Relaxed structures: MgSe

In MgSe, one Se atom in 27 was replaced by Ge, Sb or Te. All runs used one cell of 54 atoms, in which the atoms and the lattice relaxed.

Ge substituting for Se in MgSe (F-43m), 1 in 27, spin-polarized, relaxed in r2SCAN (our DFT code):
{"group": "F-43m", "cell": {"a": 17.877}, "sites": [["Ge", "4d", 0.25, 0.25, 0.75], ["Mg", "4a", 0, 0, 0], ["Mg", "16e", 0.1636, 0.1636, 0.6636], ["Mg", "16e", 0.1667, 0.1667, 0.3333], ["Mg", "24f", 0, 0, 0.3336], ["Mg", "48h", 0.0002, 0.1667, 0.1667], ["Se", "16e", 0.0833, 0.0833, 0.4167], ["Se", "16e", 0.0833, 0.0833, 0.0833], ["Se", "24g", 0.0834, 0.25, 0.25], ["Se", "48h", 0.0824, 0.0824, 0.7505]]}

Ge substituting for Se in MgSe (F-43m), 1 in 27, spin-polarized, relaxed in PBEsol (our DFT code):
{"group": "F-43m", "cell": {"a": 17.845}, "sites": [["Ge", "4d", 0.25, 0.25, 0.75], ["Mg", "4a", 0, 0, 0], ["Mg", "16e", 0.1637, 0.1637, 0.6637], ["Mg", "16e", 0.1667, 0.1667, 0.3333], ["Mg", "24f", 0, 0, 0.3336], ["Mg", "48h", 0.0003, 0.1667, 0.1667], ["Se", "16e", 0.0833, 0.0833, 0.4167], ["Se", "16e", 0.0833, 0.0833, 0.0833], ["Se", "24g", 0.0835, 0.25, 0.25], ["Se", "48h", 0.0824, 0.0824, 0.7506]]}

Sb substituting for Se in MgSe (F-43m), 1 in 27, spin-polarized, relaxed in r2SCAN (our DFT code):
{"group": "F-43m", "cell": {"a": 17.909}, "sites": [["Mg", "4a", 0, 0, 0], ["Mg", "16e", 0.1609, 0.1609, 0.6609], ["Mg", "16e", 0.1666, 0.1666, 0.3334], ["Mg", "24f", 0, 0, 0.3337], ["Mg", "48h", 0.0004, 0.1667, 0.1667], ["Sb", "4d", 0.25, 0.25, 0.75], ["Se", "16e", 0.0833, 0.0833, 0.4167], ["Se", "16e", 0.0833, 0.0833, 0.0833], ["Se", "24g", 0.0835, 0.25, 0.25], ["Se", "48h", 0.0817, 0.0817, 0.7507]]}

Sb substituting for Se in MgSe (F-43m), 1 in 27, spin-polarized, relaxed in PBEsol (our DFT code):
{"group": "F-43m", "cell": {"a": 17.877}, "sites": [["Mg", "4a", 0, 0, 0], ["Mg", "16e", 0.161, 0.161, 0.661], ["Mg", "16e", 0.1666, 0.1666, 0.3334], ["Mg", "24f", 0, 0, 0.3337], ["Mg", "48h", 0.0004, 0.1667, 0.1667], ["Sb", "4d", 0.25, 0.25, 0.75], ["Se", "16e", 0.0833, 0.0833, 0.4167], ["Se", "16e", 0.0833, 0.0833, 0.0833], ["Se", "24g", 0.0835, 0.25, 0.25], ["Se", "48h", 0.0817, 0.0817, 0.7508]]}

Te substituting for Se in MgSe (F-43m), 1 in 27, relaxed in r2SCAN (our DFT code):
{"group": "F-43m", "cell": {"a": 17.898}, "sites": [["Mg", "4a", 0, 0, 0], ["Mg", "16e", 0.1617, 0.1617, 0.6617], ["Mg", "16e", 0.1666, 0.1666, 0.3334], ["Mg", "24f", 0, 0, 0.3335], ["Mg", "48h", 0.0003, 0.1667, 0.1667], ["Se", "16e", 0.0833, 0.0833, 0.4167], ["Se", "16e", 0.0833, 0.0833, 0.0833], ["Se", "24g", 0.0834, 0.25, 0.25], ["Se", "48h", 0.082, 0.082, 0.7505], ["Te", "4d", 0.25, 0.25, 0.75]]}

Te substituting for Se in MgSe (F-43m), 1 in 27, relaxed in PBEsol (our DFT code):
{"group": "F-43m", "cell": {"a": 17.866}, "sites": [["Mg", "4a", 0, 0, 0], ["Mg", "16e", 0.1617, 0.1617, 0.6617], ["Mg", "16e", 0.1666, 0.1666, 0.3334], ["Mg", "24f", 0, 0, 0.3335], ["Mg", "48h", 0.0004, 0.1667, 0.1667], ["Se", "16e", 0.0833, 0.0833, 0.4167], ["Se", "16e", 0.0833, 0.0833, 0.0833], ["Se", "24g", 0.0835, 0.25, 0.25], ["Se", "48h", 0.082, 0.082, 0.7506], ["Te", "4d", 0.25, 0.25, 0.75]]}

Te substituting for Se in MgSe (F-43m), 1 in 27, relaxed in HSE06 (VASP):
{"group": "F-43m", "cell": {"a": 17.891}, "sites": [["Mg", "4a", 0, 0, 0], ["Mg", "16e", 0.1617, 0.1617, 0.6617], ["Mg", "16e", 0.1666, 0.1666, 0.3334], ["Mg", "24f", 0, 0, 0.3335], ["Mg", "48h", 0.0003, 0.1667, 0.1667], ["Se", "16e", 0.0833, 0.0833, 0.4167], ["Se", "16e", 0.0833, 0.0833, 0.0833], ["Se", "24g", 0.0835, 0.25, 0.25], ["Se", "48h", 0.0821, 0.0821, 0.7505], ["Te", "4d", 0.25, 0.25, 0.75]]}
